Relaxed structures: NbSn2

In NbSn2, every Nb atom was replaced by Ti, Zr or Hf. Each began in the structure of NbSn2, and the atoms and the lattice relaxed within its symmetry.

NbSn2 (I4/mcm), relaxed in vdW-DF2 (VASP):
{"group": "I4/mcm", "cell": {"a": 7.212, "c": 5.763}, "sites": [["Nb", "4a", 0, 0, 0.25], ["Sn", "8h", 0.1612, 0.3388, 0.5]]}

NbSn2 (I4/mcm), relaxed in r2SCAN+D3(BJ)+SOC (our DFT code):
{"group": "I4/mcm", "cell": {"a": 6.911, "c": 5.548}, "sites": [["Nb", "4a", 0, 0, 0.25], ["Sn", "8h", 0.1595, 0.3405, 0.5]]}

TiSn2 (I4/mcm), unstable to distortion according to a learned potential, relaxed in r2SCAN (our DFT code):
{"group": "I4/mcm", "cell": {"a": 6.914, "c": 5.769}, "sites": [["Sn", "8h", 0.1936, 0.3064, 0], ["Ti", "4a", 0, 0, 0.25]]}

TiSn2 (I4/mcm), unstable to distortion according to a learned potential, relaxed in PBEsol (our DFT code):
{"group": "I4/mcm", "cell": {"a": 6.871, "c": 5.502}, "sites": [["Sn", "8h", 0.1722, 0.3278, 0.5], ["Ti", "4a", 0, 0, 0.25]]}

TiSn2 (I4/mcm), unstable to distortion according to a learned potential, relaxed in r2SCAN+D3(BJ)+SOC (our DFT code):
{"group": "I4/mcm", "cell": {"a": 6.86, "c": 5.66}, "sites": [["Sn", "8h", 0.1839, 0.3161, 0], ["Ti", "4a", 0, 0, 0.25]]}

TiSn2 (I4/mcm), unstable to distortion according to a learned potential, relaxed in HSE06 (our DFT code):
{"group": "I4/mcm", "cell": {"a": 6.901, "c": 5.676}, "sites": [["Sn", "8h", 0.1881, 0.3119, 0], ["Ti", "4a", 0, 0, 0.25]]}

ZrSn2 (I4/mcm), unstable to distortion according to a learned potential, relaxed in PBEsol (our DFT code):
{"group": "I4/mcm", "cell": {"a": 7.092, "c": 6.048}, "sites": [["Sn", "8h", 0.1914, 0.3086, 0], ["Zr", "4a", 0, 0, 0.25]]}

ZrSn2 (I4/mcm), unstable to distortion according to a learned potential, relaxed in vdW-DF2 (VASP):
{"group": "I4/mcm", "cell": {"a": 7.488, "c": 6.299}, "sites": [["Sn", "8h", 0.2008, 0.2992, 0], ["Zr", "4a", 0, 0, 0.25]]}

ZrSn2 (I4/mcm), unstable to distortion according to a learned potential, relaxed in r2SCAN+D3(BJ)+SOC (our DFT code):
{"group": "I4/mcm", "cell": {"a": 7.18, "c": 6.118}, "sites": [["Sn", "8h", 0.2049, 0.2951, 0], ["Zr", "4a", 0, 0, 0.25]]}

ZrSn2 (I4/mcm), unstable to distortion according to a learned potential, relaxed in HSE06 (our DFT code):
{"group": "I4/mcm", "cell": {"a": 7.198, "c": 6.068}, "sites": [["Sn", "8h", 0.1985, 0.3015, 0], ["Zr", "4a", 0, 0, 0.25]]}

HfSn2 (I4/mcm), relaxed in r2SCAN (our DFT code):
{"group": "I4/mcm", "cell": {"a": 7.197, "c": 5.993}, "sites": [["Hf", "4a", 0, 0, 0.25], ["Sn", "8h", 0.1977, 0.3023, 0]]}

HfSn2 (I4/mcm), relaxed in PBEsol (our DFT code):
{"group": "I4/mcm", "cell": {"a": 7.074, "c": 5.884}, "sites": [["Hf", "4a", 0, 0, 0.25], ["Sn", "8h", 0.182, 0.318, 0]]}

HfSn2 (I4/mcm), relaxed in r2SCAN+D3(BJ)+SOC (our DFT code):
{"group": "I4/mcm", "cell": {"a": 7.12, "c": 5.944}, "sites": [["Hf", "4a", 0, 0, 0.25], ["Sn", "8h", 0.1905, 0.3095, 0]]}

HfSn2 (I4/mcm), relaxed in HSE06 (our DFT code):
{"group": "I4/mcm", "cell": {"a": 7.177, "c": 5.967}, "sites": [["Hf", "4a", 0, 0, 0.25], ["Sn", "8h", 0.1927, 0.3073, 0]]}

ZrSn2 (I4/mcm), held on the lattice of NbSn2, relaxed in r2SCAN (our DFT code):
{"group": "I4/mcm", "cell": {"a": 6.954, "c": 5.576}, "sites": [["Sn", "8h", 0.1595, 0.3405, 0.5], ["Zr", "4a", 0, 0, 0.25]]}

ZrSn2 (I4/mcm), held on the lattice of NbSn2, relaxed in PBEsol (our DFT code):
{"group": "I4/mcm", "cell": {"a": 6.891, "c": 5.528}, "sites": [["Sn", "8h", 0.158, 0.342, 0.5], ["Zr", "4a", 0, 0, 0.25]]}

ZrSn2 (I4/mcm), held on the lattice of NbSn2, relaxed in r2SCAN+D3(BJ)+SOC (our DFT code):
{"group": "I4/mcm", "cell": {"a": 6.912, "c": 5.546}, "sites": [["Sn", "8h", 0.1579, 0.3421, 0.5], ["Zr", "4a", 0, 0, 0.25]]}

ZrSn2 (I4/mcm), held on the lattice of NbSn2, relaxed in HSE06 (our DFT code):
{"group": "I4/mcm", "cell": {"a": 6.925, "c": 5.548}, "sites": [["Sn", "8h", 0.1621, 0.3379, 0.5], ["Zr", "4a", 0, 0, 0.25]]}
